Relaxed structures: TaSnS4

In a sheet of TaSnS4, one Ta atom in 6 was replaced by Y or Bi. All runs used one cell of 36 atoms, in which the atoms and the in-plane lattice relaxed.

A sheet of TaSnS4, relaxed in r2SCAN (VASP):
36
Lattice="-6.4665 10.6983 0 -6.4665 -10.6983 0 0 0 15.9024" pbc="T T F"
S -7.701 -5.349 6.53
S -10.715 -3.566 6.538
S -4.248 -3.566 6.538
S -7.701 -1.783 6.53
S -1.234 -1.783 6.53
S -10.715 0 6.538
S -4.248 0 6.538
S -7.701 1.783 6.53
S -1.234 1.783 6.53
S -10.715 3.566 6.538
S -4.248 3.566 6.538
S -7.701 5.349 6.53
Sn -6.467 -7.132 7.951
Ta -3.233 -5.349 7.951
Sn -6.467 -3.566 7.951
Ta -9.7 -1.783 7.951
Ta -3.233 -1.783 7.951
Sn -6.467 0 7.951
Sn 0 0 7.951
Ta -9.7 1.783 7.951
Ta -3.233 1.783 7.951
Sn -6.467 3.566 7.951
Ta -3.233 5.349 7.951
Sn -6.467 7.132 7.951
S -5.232 -5.349 9.372
S -8.685 -3.566 9.364
S -2.218 -3.566 9.364
S -11.699 -1.783 9.372
S -5.232 -1.783 9.372
S -8.685 0 9.364
S -2.218 0 9.364
S -11.699 1.783 9.372
S -5.232 1.783 9.372
S -8.685 3.566 9.364
S -2.218 3.566 9.364
S -5.232 5.349 9.372

Y substituting for Ta in a sheet of TaSnS4, 1 in 6, relaxed in r2SCAN (VASP):
36
Lattice="-6.4617 10.867 0 -6.4617 -10.867 0 0 0 15.9024" pbc="T T F"
S -7.476 1.811 6.382
S -4.337 -7.013 6.522
S -10.693 -3.694 6.531
S -4.231 -3.551 6.531
S -7.688 -1.855 6.502
S -10.798 -0.231 6.522
S -4.185 0.012 6.518
S -4.185 3.61 6.518
S -7.688 5.477 6.502
S -7.676 -5.463 6.572
S -1.214 -1.781 6.572
S -1.19 1.811 6.602
Sn -6.441 0.001 7.827
Sn -6.441 3.621 7.827
Ta -9.693 -5.388 7.951
Sn -6.462 -3.622 7.951
Ta -3.231 -1.857 7.951
Ta -9.693 -1.791 7.951
Y -9.693 1.811 7.951
Ta -3.231 1.811 7.951
Ta -9.693 5.414 7.951
Sn -6.462 7.245 7.951
Sn -6.483 -7.246 8.076
Sn -0.021 0.001 8.076
S -5.248 -1.781 9.331
S -5.272 1.811 9.301
S -5.248 5.404 9.331
S -5.236 -5.39 9.4
S -8.692 -3.694 9.371
S -2.23 -3.551 9.371
S -11.697 -1.855 9.4
S -8.587 -0.231 9.38
S -2.276 0.012 9.384
S -2.276 3.61 9.384
S -8.587 3.854 9.38
S -5.447 -9.056 9.52

Y substituting for Ta in a sheet of TaSnS4, 1 in 6, relaxed in PBEsol (VASP):
36
Lattice="-6.4229 10.7172 0 -6.4229 -10.7172 0 0 0 15.9024" pbc="T T F"
S -7.46 1.786 6.344
S -4.315 -6.912 6.526
S -10.624 -3.648 6.522
S -4.201 -3.497 6.522
S -7.656 -1.844 6.481
S -10.738 -0.232 6.526
S -4.146 0.014 6.501
S -4.146 3.558 6.501
S -7.656 5.416 6.481
S -7.631 -5.398 6.568
S -1.208 -1.746 6.568
S -1.18 1.786 6.61
Sn -6.413 0.001 7.803
Sn -6.413 3.571 7.803
Ta -3.211 -5.354 7.951
Ta -9.634 -5.332 7.951
Sn -6.423 -3.572 7.951
Ta -9.634 -1.79 7.951
Ta -3.211 -1.813 7.951
Y -9.634 1.786 7.951
Ta -3.211 1.786 7.951
Sn -6.423 7.145 7.951
Sn -6.433 -7.146 8.1
Sn -0.01 0.001 8.1
S -5.215 -1.746 9.335
S -5.243 1.786 9.292
S -5.215 5.319 9.335
S -5.19 -5.301 9.422
S -8.645 -3.648 9.38
S -2.222 -3.497 9.38
S -11.613 -1.844 9.422
S -8.531 -0.232 9.376
S -2.277 0.014 9.402
S -2.277 3.558 9.402
S -8.531 3.805 9.376
S -5.385 -8.931 9.558

Bi substituting for Ta in a sheet of TaSnS4, 1 in 6, relaxed in r2SCAN (VASP):
36
Lattice="-6.4612 10.901 0 -6.4612 -10.901 0 0 0 15.9024" pbc="T T F"
S -7.437 1.817 6.335
S -4.343 -6.995 6.521
S -10.698 -3.721 6.524
S -4.237 -3.547 6.524
S -7.687 -1.873 6.498
S -10.805 -0.272 6.521
S -4.174 0.013 6.514
S -4.174 3.62 6.514
S -7.687 5.507 6.498
S -7.672 -5.482 6.577
S -1.211 -1.785 6.577
S -1.183 1.817 6.615
Sn -6.424 -0.005 7.802
Sn -6.424 3.638 7.802
Ta -3.231 -5.45 7.951
Ta -9.692 -5.392 7.951
Sn -6.461 -3.634 7.951
Ta -3.231 -1.876 7.951
Ta -9.692 -1.817 7.951
Bi -9.692 1.817 7.951
Ta -3.231 1.817 7.951
Sn -6.461 7.267 7.951
Sn -6.498 -7.263 8.1
Sn -0.037 -0.005 8.1
S -5.25 -1.785 9.325
S -5.279 1.817 9.288
S -5.25 5.419 9.325
S -5.235 -5.394 9.405
S -8.686 -3.721 9.379
S -2.225 -3.547 9.379
S -11.696 -1.873 9.405
S -8.579 -0.272 9.381
S -2.287 0.013 9.389
S -2.287 3.62 9.389
S -8.579 3.906 9.381
S -5.485 -9.084 9.567

Bi substituting for Ta in a sheet of TaSnS4, 1 in 6, relaxed in PBEsol (VASP):
36
Lattice="-6.4216 10.7598 0 -6.4216 -10.7598 0 0 0 15.9024" pbc="T T F"
S -7.418 1.793 6.294
S -4.328 -6.893 6.529
S -10.627 -3.679 6.512
S -4.206 -3.495 6.512
S -7.656 -1.865 6.475
S -10.75 -0.28 6.529
S -4.13 0.015 6.495
S -4.13 3.572 6.495
S -7.656 5.452 6.475
S -7.626 -5.423 6.576
S -1.204 -1.75 6.576
S -1.17 1.793 6.628
Sn -6.39 -0.006 7.769
Sn -6.39 3.593 7.769
Ta -3.211 -5.354 7.951
Ta -9.632 -5.333 7.951
Sn -6.422 -3.587 7.951
Ta -9.632 -1.82 7.951
Ta -3.211 -1.84 7.951
Bi -9.632 1.793 7.951
Ta -3.211 1.793 7.951
Sn -6.422 7.173 7.951
Sn -6.453 -7.167 8.133
Sn -0.032 -0.006 8.133
S -5.217 -1.75 9.327
S -5.252 1.793 9.274
S -5.217 5.337 9.327
S -5.187 -5.308 9.428
S -8.637 -3.679 9.391
S -2.216 -3.495 9.391
S -11.609 -1.865 9.428
S -8.515 -0.28 9.373
S -2.292 0.015 9.408
S -2.292 3.572 9.408
S -8.515 3.866 9.373
S -5.425 -8.967 9.609
